Relaxed structures: IrTe2

In IrTe2, one Ir atom in 9 was replaced by Si or Bi. All runs used one cell of 27 atoms, in which the atoms and the lattice relaxed.

IrTe2 (P-3m1), relaxed in PBE+D3(BJ) (GPAW):
{"group": "P-3m1", "cell": {"a": 3.929, "c": 5.263}, "sites": [["Ir", "1a", 0, 0, 0], ["Te", "2d", "1/3", "2/3", 0.7398]]}

Si substituting for Ir in IrTe2 (P-3m1), 1 in 9, relaxed in PBE+D3(BJ) (GPAW):
{"group": "R-3m", "cell": {"a": 11.836, "c": 15.769}, "sites": [["Ir", "6c", 0, 0, 0.3328], ["Ir", "18f", 0, 0.332, 0], ["Si", "3a", 0, 0, 0], ["Te", "18h", 0.1051, 0.5526, 0.755], ["Te", "18h", 0.1108, 0.5554, 0.0851], ["Te", "18h", 0.111, 0.5555, 0.4203]]}

Bi substituting for Ir in IrTe2 (P-3m1), 1 in 9, relaxed in PBE+D3(BJ) (GPAW):
{"group": "R-3m", "cell": {"a": 12.039, "c": 15.662}, "sites": [["Bi", "3a", 0, 0, 0], ["Ir", "6c", 0, 0, 0.3312], ["Ir", "18f", 0, 0.335, 0], ["Te", "18h", 0.0836, 0.5418, 0.7597], ["Te", "18h", 0.1101, 0.2202, 0.4161], ["Te", "18h", 0.1107, 0.5553, 0.4198]]}

Bi substituting for Ir in IrTe2 (P-3m1), 1 in 9, relaxed in r2SCAN+rVV10 (VASP):
{"group": "R-3m", "cell": {"a": 12.086, "c": 16.179}, "sites": [["Bi", "3a", 0, 0, 0], ["Ir", "6c", 0, 0, 0.3324], ["Ir", "18f", 0, 0.3351, 0], ["Te", "18h", 0.0835, 0.5417, 0.757], ["Te", "18h", 0.1106, 0.2213, 0.414], ["Te", "18h", 0.1111, 0.2222, 0.7501]]}
